Relaxed structures: Ag2H

In Ag2H, every Ag atom was replaced by Li, Na or Hg. Each began in the structure of Ag2H, and the atoms and the lattice relaxed within its symmetry.

Ag2H (P-3m1), relaxed in PBE+D3 (GPAW):
{"group": "P-3m1", "cell": {"a": 2.931, "c": 4.946}, "sites": [["Ag", "2d", "1/3", "2/3", 0.7366], ["H", "1a", 0, 0, 0]]}

Ag2H (P-3m1), relaxed in r2SCAN (VASP):
{"group": "P-3m1", "cell": {"a": 2.946, "c": 5.017}, "sites": [["Ag", "2d", "1/3", "2/3", 0.735], ["H", "1a", 0, 0, 0]]}

Li2H (P-3m1), relaxed in LDA (VASP) (doubtful):
{"group": "P-3m1", "cell": {"a": 2.768, "c": 4.852}, "sites": [["H", "1a", 0, 0, 0], ["Li", "2d", "1/3", "2/3", 0.7646]]}

Li2H (P-3m1), relaxed in PBE+D3 (GPAW):
{"group": "P-3m1", "cell": {"a": 2.777, "c": 4.88}, "sites": [["H", "1a", 0, 0, 0], ["Li", "2d", "1/3", "2/3", 0.7618]]}

Li2H (P-3m1), relaxed in r2SCAN (VASP):
{"group": "P-3m1", "cell": {"a": 2.829, "c": 4.979}, "sites": [["H", "1a", 0, 0, 0], ["Li", "2d", "1/3", "2/3", 0.7639]]}

Li2H (P-3m1), relaxed in PBEsol (CP2K):
{"group": "P-3m1", "cell": {"a": 2.827, "c": 4.975}, "sites": [["H", "1a", 0, 0, 0], ["Li", "2d", "1/3", "2/3", 0.7617]]}

Na2H (P-3m1), relaxed in LDA (VASP):
{"group": "P-3m1", "cell": {"a": 3.343, "c": 5.981}, "sites": [["H", "1a", 0, 0, 0], ["Na", "2d", "1/3", "2/3", 0.7624]]}

Na2H (P-3m1), relaxed in PBE+D3 (GPAW):
{"group": "P-3m1", "cell": {"a": 3.395, "c": 6.098}, "sites": [["H", "1a", 0, 0, 0], ["Na", "2d", "1/3", "2/3", 0.7625]]}

Na2H (P-3m1), relaxed in PBEsol (CP2K):
{"group": "P-3m1", "cell": {"a": 3.447, "c": 6.176}, "sites": [["H", "1a", 0, 0, 0], ["Na", "2d", "1/3", "2/3", 0.7693]]}

Hg2H (P-3m1), unstable to distortion according to a learned potential, relaxed in PBE+D3 (GPAW):
{"group": "P-3m1", "cell": {"a": 3.747, "c": 4.545}, "sites": [["H", "1a", 0, 0, 0], ["Hg", "2d", "1/3", "2/3", 0.7313]]}

Hg2H (P-3m1), unstable to distortion according to a learned potential, relaxed in r2SCAN (VASP):
{"group": "P-3m1", "cell": {"a": 3.75, "c": 4.521}, "sites": [["H", "1a", 0, 0, 0], ["Hg", "2d", "1/3", "2/3", 0.7355]]}

Hg2H (P-3m1), unstable to distortion according to a learned potential, relaxed in PBEsol (CP2K):
{"group": "P-3m1", "cell": {"a": 3.654, "c": 4.482}, "sites": [["H", "1a", 0, 0, 0], ["Hg", "2d", "1/3", "2/3", 0.7363]]}

Hg2H (P-3m1), held on the lattice of Ag2H, relaxed in LDA (VASP):
{"group": "P-3m1", "cell": {"a": 2.891, "c": 4.828}, "sites": [["H", "1a", 0, 0, 0], ["Hg", "2d", "1/3", "2/3", 0.7328]]}

Hg2H (P-3m1), held on the lattice of Ag2H, relaxed in PBE+D3 (GPAW):
{"group": "P-3m1", "cell": {"a": 2.931, "c": 4.947}, "sites": [["H", "1a", 0, 0, 0], ["Hg", "2d", "1/3", "2/3", 0.7315]]}

Hg2H (P-3m1), held on the lattice of Ag2H, relaxed in r2SCAN (VASP):
{"group": "P-3m1", "cell": {"a": 2.946, "c": 5.018}, "sites": [["H", "1a", 0, 0, 0], ["Hg", "2d", "1/3", "2/3", 0.7314]]}

Hg2H (P-3m1), held on the lattice of Ag2H, relaxed in PBEsol (CP2K):
{"group": "P-3m1", "cell": {"a": 2.926, "c": 4.902}, "sites": [["H", "1a", 0, 0, 0], ["Hg", "2d", "1/3", "2/3", 0.7326]]}
